W2Ni3Co3 (Amm2)

W2Ni3Co3 was modelled from W2Rh3Co3 (Amm2; itself made from WCo3 by substitution) by replacing Rh by Ni.

The geometry is from PBEsol (VASP, 500 eV cutoff) under symmetry constraints. Values from the machine-learned potential PET-OMat-S follow a separate relaxation.

Computing times, on virtual CPUs of a shared server
Method | k-points | One run
PBEsol (VASP) | 9×8×8 | 1.9 min on 2 CPUs
PET-OMat-S | n/a | under 1 s on 1 CPU
One run is the wall time to compute the 8-atom cell from scratch, at fixed geometry with those k-points, plus any analysis of its bands, orbitals and charges, which differs between methods.

The density of states is a broadened average over interpolated bands, and can be 20% or more from the value at the Fermi level itself. The properties listed below are for a state with no moment on Co or Ni.

The crystal is orthorhombic (Amm2). Its primitive cell in extended XYZ format, in Å:
8
Lattice="0 4.1096 0 4.3575 0 2.5242 4.3575 0 -2.5242" pbc="T T T"
Co 3.637 2.055 1.292
Co 7.281 0 0
Co 3.637 2.055 -1.292
Ni 5.071 0 1.29
Ni 1.427 2.055 0
Ni 5.071 0 -1.29
W 5.813 2.055 0
W 2.923 0 0

Formation energy (eV/atom): PBEsol gives −0.110, PET-OMat-S gives −0.072
Volume per atom (Å³): PBEsol gives 11.30, PET-OMat-S gives 11.69
Bulk modulus (GPa): PET-OMat-S gives 256
Density of states at E_F (states/eV per atom): PBEsol gives 0.79

It has no band gap in PBEsol, and the states at the Fermi level are mainly Co d and Ni d.

At 0 K, PET-OMat-S finds no imaginary vibration in a supercell of 64 atoms.